TaMo6 (R-3)

The starting structure is a calculated one from the Alexandria database (agm003258744).

How was it computed?
r2SCAN: meta-GGA DFT (our DFT code), gave the structure
HSE06: hybrid DFT (our DFT code), at the r2SCAN geometry
PBEsol: plane-wave DFT (our DFT code), relaxed for itself
PET-OMat-S: machine-learned potential, relaxed for itself

Computing times, on virtual CPUs of a shared AMD EPYC server
Method | k-points | One run
r2SCAN (our DFT code) | 14×14×14 | 1.7 min on 2 CPUs
r2SCAN (VASP) | 14×14×14 | not given
PBEsol (our DFT code) | 14×14×14 | 53 s on 2 CPUs
OFR2 (VASP) | 14×14×14 | not given
r2SCAN+SOC (our DFT code) | 14×14×14 | 2.1 min on 8 CPUs
HSE12 (our DFT code) | 13×13×13 | 1.9 min on 16 CPUs
HSE06 (our DFT code) | 13×13×13 | 88 s on 16 CPUs
PET-OMat-S | n/a | under 1 s on 1 CPU
PBEsol+DMFT (w2dynamics) | 12×12×12 | not given
One run is the wall time to compute the 7-atom cell from scratch, at fixed geometry with those k-points, plus any analysis of its bands, orbitals and charges, which differs between methods. DMFT's k-points and times are for primitive cells, which can have fewer atoms, and one run covers its bands and all the iterations of its loop.

HSE06 tends to make a metal's bands too wide and its moments too large, so a GGA is often nearer to measurement. The density of states is a broadened average over interpolated bands, and can be 20% or more from the value at the Fermi level itself.

Where are the atoms?
data_TaMo6
_symmetry_space_group_name_H-M 'R-3'
_symmetry_Int_Tables_number 148
_cell_length_a 11.844
_cell_length_b 11.844
_cell_length_c 2.754
_cell_angle_alpha 90
_cell_angle_beta 90
_cell_angle_gamma 120
loop_
_atom_site_label
_atom_site_fract_x
_atom_site_fract_y
_atom_site_fract_z
Mo1 0.2855 0.4271 0.0017
Ta1 0 0 0

What is known of its stability?
At 0 K, PBEsol finds no imaginary vibration at the zone centre.

What does the calculation predict?
Property | Method and value
Formation energy (eV/atom) | r2SCAN gives −0.062, PBEsol gives −0.060, PET-OMat-S gives −0.057
Volume per atom (Å³) | r2SCAN gives 15.93, PBEsol gives 15.61, PET-OMat-S gives 16.10
Bulk modulus (GPa) | PBEsol gives 270, PET-OMat-S gives 242
Density of states at E_F (states/eV per atom) | r2SCAN gives 0.48, HSE06 gives 0.40, PBEsol gives 0.52
Shear modulus (GPa) | PBEsol gives 121, PET-OMat-S gives 103
Debye temperature from elasticity (K) | PBEsol gives 432, PET-OMat-S gives 401

It has no band gap in r2SCAN, and the states at the Fermi level are mainly Mo d. It has none in HSE12 or HSE06 either. Dynamical mean-field theory (PBEsol+DMFT in w2dynamics; U = 3.2 eV and J = 0.53 eV on Mo d) describes the paramagnet at 600 K. Such results depend on U and J. The paramagnet is a Fermi liquid. It has a mass enhancement of 1.1 and no large unscreened d moment.